Computed properties of PbVGe2 (R3m)

PbVGe2 was derived from PbSiGe2 (R3m; itself made from SiC by substitution) by replacing Si by V.

We optimised the atoms and lattice with plane-wave PBE in VASP, keeping the symmetry.

Computing times, on virtual CPUs of a shared server
Method | k-points | One run
PBE (VASP) | 10×10×10 | 3.5 min on 2 CPUs
One run is the wall time to compute the 4-atom cell from scratch, at fixed geometry with those k-points, plus any analysis of its bands, orbitals and charges, which differs between methods.

An atom moved by 1.2 Å as the cell relaxed, so its bonds may not be those that it was built with. A machine-learned potential finds that this structure, once disturbed, distorts and gains at least 108 meV per atom. The density of states is a broadened average over interpolated bands, and can be 20% or more from the value at the Fermi level itself. The Fermi velocity is from interpolated bands, which at times puts it 10 to 20% too low. Bulk PbVGe2 was computed with parallel spins. At its relaxed geometry under PBE, the lower of two antiparallel starts ends about 45 meV per magnetic atom lower, so the moment, gap and stability given are not the ground state's.

The crystal is trigonal, R3m (No. 160, hexagonal axes), with a = 3.711 Å, c = 22.094 Å. Its sites are V 3a (0, 0, 0.6701); Ge 3a (0, 0, 0.9393), 3a (0, 0, 0.5415); Pb 3a (0, 0, 0.0991).

In PBE it is unstable against its elements.

Property | PBE
Formation energy (eV/atom) | 0.334
Spin moment per atom (μB) | 0.58
Volume per atom (Å³) | 21.96
Density of states at E_F (states/eV per atom) | 0.74
Mean Fermi velocity (10⁵ m/s) | 3.2

It has no band gap in PBE, and the states at the Fermi level are mainly V d. The machine-learned potential SevenNet-l3i5 has no result, as it relaxes the crystal to another structure.